AgCdI3 (C2/m)

This crystal was modelled from AgCdCl3 (C2/m) by replacing Cl by I.

Our DFT code relaxed the cell in PBEsol, with our DFT code's soft PAW datasets, plane waves to 420 eV, Gaussian smearing of 0.02 eV. That geometry also served for the hybrid HSE06 (our DFT code). A copy was also relaxed with the machine-learned potential PET-OMAD-S.

Computing times, on virtual CPUs of a shared AMD EPYC server
Method | k-points | One run
PBEsol (our DFT code) | 6×4×6 | 1.9 min on 1 CPU
r2SCAN (our DFT code) | 6×4×6 | 53 s on 2 CPUs
HSE06 (our DFT code) | 4×2×4 | 1.7 min on 2 CPUs
DD-RSH-CAM (VASP) | 4×2×4 | not given
PET-OMAD-S | n/a | under 1 s on 1 CPU
One run is the wall time to compute the 10-atom cell from scratch, at fixed geometry with those k-points, plus any analysis of its bands, orbitals and charges, which differs between methods. One run of DD-RSH-CAM (VASP) leaves out the run for its permittivity.

Spin-orbit coupling is left out of the properties listed below, though the crystal holds I. The formation energy's elemental references include the I2 molecule.

The crystal is monoclinic (C2/m). Its primitive cell in POSCAR format:
AgCdI3
1.0
0 4.3682 0
-1.5819 0 8.516
9.3215 -2.1841 -0.2185
I Ag Cd
6 2 2
Direct
0.1672 0.0739 0.3343
0.8328 0.9261 0.6657
0.1815 0.6075 0.363
0.8185 0.3925 0.637
0.4912 0.2357 0.9824
0.5088 0.7643 0.0176
0.0526 0.3993 0.1053
0.9474 0.6007 0.8947
0.3303 0.1655 0.6606
0.6697 0.8345 0.3394

At 0 K, PBEsol finds a vibration that is very soft or unstable, though r2SCAN in our DFT code finds no imaginary vibration at the zone centre.

Property | PBEsol | HSE06 | PET-OMAD-S
Band gap (eV) | 1.59 | 2.78 | n/a
Formation energy (eV/atom) | −0.580 | n/a | −0.526
Volume per atom (Å³) | 34.52 | n/a | 34.41
Bulk modulus (GPa) | 15 | n/a | 14

In PBEsol the gap is nearly direct; the valence edge is mainly I p and Ag d. The hybrid DD-RSH-CAM in the program VASP disagrees on the band gap, giving 3.56 eV. PBEsol+D3(BJ) in the program VASP disagrees on the volume per atom, giving 31.70 Å³. M11-L in the program VASP has no result, as it failed a test of convergence.